Relaxed structures: Pd3S8

One point defect at a time was put into Pd3S8: Pd interstitial; H interstitial. The perfect cell has 33 atoms. Its lattice was held, and the atoms relaxed.

A neutral Pd interstitial in Pd3S8 (R-3), 33-atom cell, relaxed in r2SCAN (VASP):
{"group": "P-3", "cell": {"a": 8.4, "c": 9.884}, "sites": [["Pd", "1b", 0, 0, 0.5], ["Pd", "3f", 0, 0.5, 0.5], ["Pd", "6g", 0.1663, 0.3337, 0.1626], ["S", "2c", 0, 0, 0.1009], ["S", "2d", "1/3", "2/3", 0.2334], ["S", "2d", "1/3", "2/3", 0.4356], ["S", "6g", 0.04, 0.7736, 0.6344], ["S", "6g", 0.0632, 0.6293, 0.9645], ["S", "6g", 0.0934, 0.3946, 0.7023]]}

A neutral Pd interstitial in Pd3S8 (R-3), 33-atom cell, relaxed in PBEsol (VASP):
{"group": "P-3", "cell": {"a": 8.293, "c": 9.723}, "sites": [["Pd", "1b", 0, 0, 0.5], ["Pd", "3f", 0, 0.5, 0.5], ["Pd", "6g", 0.1662, 0.8324, 0.1624], ["S", "2c", 0, 0, 0.1037], ["S", "2d", "1/3", "2/3", 0.2309], ["S", "2d", "1/3", "2/3", 0.4379], ["S", "6g", 0.037, 0.266, 0.6341], ["S", "6g", 0.0665, 0.4352, 0.9621], ["S", "6g", 0.0952, 0.6969, 0.7055]]}

A neutral H interstitial in Pd3S8 (R-3), 33-atom cell, relaxed in r2SCAN (VASP):
34
Lattice="-8.4004 0 0 -4.2002 7.2749 0 0 0 -9.884" pbc="T T T"
S -9.653 3.129 -9.537
S -6.256 4.534 -9.522
S -9.201 6.793 -9.549
S -12.576 7.245 -8.881
Pd -2.082 1.195 -8.25
Pd -6.287 1.179 -8.247
Pd -4.177 4.819 -8.237
S -4.197 2.409 -7.597
S -10.511 5.104 -6.952
S -7.107 6.535 -6.965
S -7.553 2.856 -6.929
S -9.238 1.976 -6.272
S -5.492 5.56 -6.254
S -10.502 6.988 -6.266
S -4.202 2.411 -5.607
Pd -10.496 3.663 -4.983
Pd -8.417 7.254 -5.012
Pd -6.292 3.623 -4.939
H -1.073 0.119 -4.326
S -8.358 4.858 -4.295
S -2.19 0.317 -3.558
S -7.093 1.699 -3.617
S -3.354 5.302 -3.646
S -5.481 0.685 -2.98
S -1.981 2.245 -2.975
S -4.997 4.367 -2.952
S -8.355 4.865 -2.306
Pd -10.465 6.037 -1.654
Pd -8.341 2.424 -1.612
Pd -6.233 6.007 -1.602
S -12.564 7.243 -0.987
S -3.339 0.427 -0.337
S -6.275 2.656 -0.339
S -2.871 4.105 -0.347

A neutral H interstitial in Pd3S8 (R-3), 33-atom cell, relaxed in PBEsol (VASP):
34
Lattice="-8.2929 0 0 -4.1464 7.1819 0 0 0 -9.723" pbc="T T T"
S -9.512 3.098 -9.357
S -9.088 6.684 -9.368
S -6.188 4.492 -9.341
S -12.416 7.157 -8.713
Pd -6.201 1.165 -8.11
Pd -2.056 1.18 -8.115
Pd -4.12 4.762 -8.104
S -4.137 2.38 -7.494
S -10.358 5.028 -6.863
S -7.032 6.444 -6.873
S -7.447 2.837 -6.839
S -9.122 1.929 -6.148
S -5.398 5.493 -6.132
S -10.38 6.918 -6.14
S -4.143 2.384 -5.486
Pd -10.36 3.614 -4.9
Pd -6.211 3.577 -4.858
Pd -8.304 7.16 -4.923
H -1.035 0.119 -4.309
S -8.259 4.787 -4.248
S -7.026 1.67 -3.582
S -3.308 5.253 -3.605
S -2.172 0.288 -3.512
S -5.396 0.682 -2.905
S -1.982 2.227 -2.9
S -4.94 4.291 -2.881
S -8.254 4.795 -2.243
Pd -8.238 2.393 -1.588
Pd -6.157 5.935 -1.579
Pd -10.335 5.96 -1.625
S -12.402 7.159 -0.997
S -3.293 0.444 -0.352
S -6.177 2.608 -0.351
S -2.858 4.048 -0.363
